Zn4Pd2GaAl (P-6m2)

Zn4Pd2GaAl was modelled from Mg4Pd2GaAl (P-6m2) by replacing Mg by Zn.

How was it computed?
We optimised the atoms and lattice with plane-wave r2SCAN in our DFT code, keeping the symmetry. For comparison we relaxed it with PBEsol (our DFT code) and the machine-learned potential SevenNet-l3i5.

Computing times, on virtual CPUs of a shared AMD EPYC server
Method | k-points | One run
r2SCAN (our DFT code) | 11×11×5 | 76 s on 1 CPU
PBEsol (our DFT code) | 11×11×5 | 42 s on 1 CPU
LAK (VASP) | 11×11×5 | not given
r2SCAN-L (VASP) | 11×11×5 | not given
HSE06 (our DFT code) | 9×9×4 | 2.5 min on 6 CPUs
SevenNet-l3i5 | n/a | under 1 s on 1 CPU
One run is the wall time to compute the 8-atom cell from scratch, at fixed geometry with those k-points, plus any analysis of its bands, orbitals and charges, which differs between methods.

The density of states is a broadened average over interpolated bands, and can be 20% or more from the value at the Fermi level itself.

Where are the atoms?
data_Zn4Pd2GaAl
_symmetry_space_group_name_H-M 'P-6m2'
_symmetry_Int_Tables_number 187
_cell_length_a 4.229
_cell_length_b 4.229
_cell_length_c 7.935
_cell_angle_alpha 90
_cell_angle_beta 90
_cell_angle_gamma 120
loop_
_atom_site_label
_atom_site_fract_x
_atom_site_fract_y
_atom_site_fract_z
Zn1 0.6667 0.3333 0.3291
Zn2 0 0 0.1744
Al1 0.3333 0.6667 0.5
Ga1 0.3333 0.6667 0
Pd1 0.6667 0.3333 0
Pd2 0 0 0.5

What does the calculation predict?
Formation energy (eV/atom): r2SCAN gives −0.374, PBEsol gives −0.368, SevenNet-l3i5 gives −0.391
Volume per atom (Å³): r2SCAN gives 15.36, PBEsol gives 15.16, SevenNet-l3i5 gives 15.84
Bulk modulus (GPa): PBEsol gives 121, SevenNet-l3i5 gives 113
Density of states at E_F (states/eV per atom): r2SCAN gives 0.22, PBEsol gives 0.24
Shear modulus (GPa): PBEsol gives 44, SevenNet-l3i5 gives 21
Debye temperature from elasticity (K): PBEsol gives 319, SevenNet-l3i5 gives 224

It has no band gap in r2SCAN. It has none in HSE06 either.

What is known of its stability?
At 0 K, SevenNet-l3i5 finds it unstable, with imaginary vibration in a supercell of 32 atoms (down to 43i cm⁻¹).